Crystal record: Ti2IrSi2 (Immm)

Ti2IrSi2 was derived from Ti2PtSi2 (Immm) by replacing Pt by Ir.

Method
Structure relaxed by r2SCAN in our DFT code. Relaxed separately: the hybrid HSE06 (our DFT code).

Computing times, on virtual CPUs of a shared AMD EPYC server
Method | k-points | One run
r2SCAN (our DFT code) | 11×11×11 | 62 s on 1 CPU
LAK (VASP) | 11×11×11 | not given
TM (VASP) | 11×11×11 | not given
HSEsol (our DFT code) | 9×9×9 | 59 s on 4 CPUs
HSE06 (our DFT code) | 9×9×9 | 30 s on 6 CPUs
PBEsol+DMFT (w2dynamics) | 10×10×10 | not given
One run is the wall time to compute the 5-atom cell from scratch, at fixed geometry with those k-points, plus any analysis of its bands, orbitals and charges, which differs between methods. DMFT's k-points and times are for primitive cells, which can have fewer atoms, and one run covers its bands and all the iterations of its loop.

The plasma energy is the unscreened one, from the bands' slopes on the Fermi surface, which was sampled on a fine grid of its own, and not on the k-mesh. It is not the plasmon's energy, which is shifted by transitions between bands. Among metals that have been measured, Drude fits to optical data mostly come within 10% of such values for simple and noble metals. They are up to about 40% lower for transition metals and their compounds, and lower still for strongly correlated ones. The mean over directions is a root mean square. Spin-orbit coupling can matter with Ir: in tests on metals with 5d elements, it lowered the plasma energy by 5% typically and 17% at most. The resistivity is only the part that phonons cause in a perfect, ordered crystal, by the Boltzmann equation with harmonic phonons and no thermal expansion. In tests, half of 74 compounds measured 1.1 to 2 times r2SCAN's value, or 1.2 to 2.1 times PBEsol's, in part from their defects. A quarter measured more, carbides often several times as much, and a few about a third less than was computed. Spin-orbit coupling is left out, and can matter with Ir: in tests with Ta, W, Re, Ir and Pt, leaving it out put the resistivity 4 to 36% low. With a mean free path under about 3 nm a real metal's resistivity begins to saturate. That is left out, and may be why PBEsol puts titanium's and vanadium's about 25% high. Vanadium's is 60% high in r2SCAN, which makes its coupling too strong. The mean over directions is the inverse of the mean conductivity, and is near a polycrystal's value. HSE06 tends to make a metal's bands too wide and its moments too large, so a GGA is often nearer to measurement.

Structure
Orthorhombic, Immm (No. 71), with a = 3.751 Å, b = 5.126 Å, c = 7.662 Å
Si 4g (0, 0.276, 0)
Ti 4i (0, 0, 0.297)
Ir 2b (1/2, 0, 0)

Properties
Property | Method and value
Formation energy (eV/atom) | r2SCAN gives −0.868, HSE06 gives −0.904
Volume per atom (Å³) | r2SCAN gives 14.73, HSE06 gives 14.59
Resistivity from phonons at 300 K (mean over directions), in μΩ cm | r2SCAN gives 48.5
Drude plasma energy (mean over directions), in eV | r2SCAN gives 3.83

It has no band gap in r2SCAN, and the states at the Fermi level are mainly Ti d. It has none in HSEsol or HSE06 either. Dynamical mean-field theory (PBEsol+DMFT in w2dynamics; U = 3.7 eV and J = 0.57 eV on Ti d) describes the paramagnet at 600 K. Such results depend on U and J. The paramagnet is a Fermi liquid. It has a mass enhancement of 1.1 and no large unscreened d moment.

Stability
At 0 K, r2SCAN finds no imaginary vibration in a supercell of 320 atoms.